Orthorhombic Ca2Rh3Co2B4 from first principles

The starting structure is a calculated one, made by putting other elements into a structure from the Materials Project or the Crystallography Open Database and relaxing it with the learned potential PET-OMat.

How was it computed?
The DFT code relaxed the cell in r2SCAN, with the DFT code's soft PAW datasets, plane waves to 500 eV, Gaussian smearing of 0.1 eV. A copy was also relaxed with the hybrid HSE06.

Computing times, on virtual CPUs of a shared AMD EPYC server
Method | k-points | One run
r2SCAN | 8×8×8 | 92 s on 1 CPU
r2SCAN+rVV10 | 8×8×8 | 60 s on 1 CPU
HSE06 | 8×8×8 | 69 s on 12 CPUs
One run is the wall time to compute the 11-atom cell from scratch, at fixed geometry with those k-points, plus any analysis of its bands, orbitals and charges, which differs between methods.

The properties listed below are for a state with no moment on Co. The resistivity is only the part that phonons cause in a perfect, ordered crystal, by the Boltzmann equation with harmonic phonons and no thermal expansion. In tests, half of 74 compounds measured 1.1 to 2 times r2SCAN's value, or 1.2 to 2.1 times PBEsol's, in part from their defects. A quarter measured more, carbides often several times as much, and a few about a third less than was computed. The mean over directions is the inverse of the mean conductivity, and is near a polycrystal's value. HSE06 tends to make a metal's bands too wide and its moments too large, so a GGA is often nearer to measurement.

Where are the atoms?
data_Ca2Rh3Co2B4
_symmetry_space_group_name_H-M 'Fmmm'
_symmetry_Int_Tables_number 69
_cell_length_a 5.274
_cell_length_b 9.734
_cell_length_c 10.806
_cell_angle_alpha 90
_cell_angle_beta 90
_cell_angle_gamma 90
loop_
_atom_site_label
_atom_site_fract_x
_atom_site_fract_y
_atom_site_fract_z
B1 0 0.163 0.1381
Ca1 0 0 0.3542
Co1 0.25 0.25 0.25
Rh1 0 0 0
Rh2 0.25 0.25 0

What is known of its stability?
At 0 K, r2SCAN finds no imaginary vibration in a supercell of 88 atoms.

What does the calculation predict?
Formation energy (eV/atom): r2SCAN gives −0.526, HSE06 gives −0.495
Volume per atom (Å³): r2SCAN gives 12.61, HSE06 gives 12.52
Resistivity from phonons at 300 K (mean over directions), in μΩ cm: r2SCAN gives 35.0

It has no band gap in r2SCAN. It has none in HSE06 either.